Relaxed structures: CeZrNi4

A uniaxial stress strained CeZrNi4 along [111]. Positive strain is tensile. The atoms and the rest of the lattice relaxed, so that the only stress is the imposed one.

CeZrNi4 (F-43m), +1% uniaxial strain along [111], relaxed in PBEsol (GPAW):
{"group": "R3m", "cell": {"a": 4.92, "c": 12.207}, "sites": [["Ce", "3a", 0, 0, 0.0002], ["Ni", "3a", 0, 0, 0.6246], ["Ni", "9b", 0.0012, 0.5006, 0.1253], ["Zr", "3a", 0, 0, 0.2493]]}

CeZrNi4 (F-43m), +2% uniaxial strain along [111], relaxed in PBEsol (GPAW):
{"group": "R3m", "cell": {"a": 4.906, "c": 12.328}, "sites": [["Ce", "3a", 0, 0, 0.9995], ["Ni", "3a", 0, 0, 0.3753], ["Ni", "9b", 0.1673, 0.3345, 0.2079], ["Zr", "3a", 0, 0, 0.7515]]}

CeZrNi4 (F-43m), +3% uniaxial strain along [111], relaxed in PBEsol (GPAW):
{"group": "R3m", "cell": {"a": 4.892, "c": 12.449}, "sites": [["Ce", "3a", 0, 0, 0.9992], ["Ni", "3a", 0, 0, 0.3752], ["Ni", "9b", 0.1673, 0.3345, 0.2077], ["Zr", "3a", 0, 0, 0.7526]]}

CeZrNi4 (F-43m), +3% uniaxial strain along [111], other dimensions held, relaxed in PBEsol (GPAW):
{"group": "R3m", "cell": {"a": 4.934, "c": 12.449}, "sites": [["Ce", "3a", 0, 0, 0.0007], ["Ni", "3a", 0, 0, 0.6248], ["Ni", "9b", 0.0013, 0.5006, 0.1257], ["Zr", "3a", 0, 0, 0.2475]]}
